TaMoS4 (P-6m2)

The starting structure is that of MoSe2 (P6_3/mmc), with half of the Mo replaced by Ta and Se replaced by S in one ordered arrangement.

How was it computed?
We optimised the atoms and lattice with plane-wave PBE+D3(BJ) in GPAW, keeping the symmetry. For comparison we relaxed it with rVV10 (VASP).

Computing times, on virtual CPUs of a shared server
Method | k-points | One run
PBE+D3(BJ) (GPAW) | 13×13×3 | 2 min on 2 CPUs
rVV10 (VASP) | 13×13×3 | not given
r2SCAN (Quantum ESPRESSO) | 13×13×3 | not given
One run is the wall time to compute the 6-atom cell from scratch, at fixed geometry with those k-points, plus any analysis of its bands, orbitals and charges, which differs between methods.

The density of states is a broadened average over interpolated bands, and can be 20% or more from the value at the Fermi level itself. The formation energy's elemental references include the S8 molecule.

Where are the atoms?
{"space_group": "P-6m2 (No. 187)", "abc_angstrom": [3.228, 3.228, 11.995], "angles": [90, 90, 120], "sites": [["S", "2h", 0.3333, 0.6667, 0.3672], ["S", "2i", 0.6667, 0.3333, 0.1282], ["Mo", "1c", 0.3333, 0.6667, 0], ["Ta", "1f", 0.6667, 0.3333, 0.5]]}

What does the calculation predict?
Method | Formation energy (eV/atom) | Volume per atom (Å³) | Density of states at E_F (states/eV per atom)
PBE+D3(BJ) | −1.086 | 18.04 | 0.39
rVV10 | −1.038 | 19.31 | 0.41

It has no band gap in PBE+D3(BJ), and the states at the Fermi level are mainly Ta d and S p.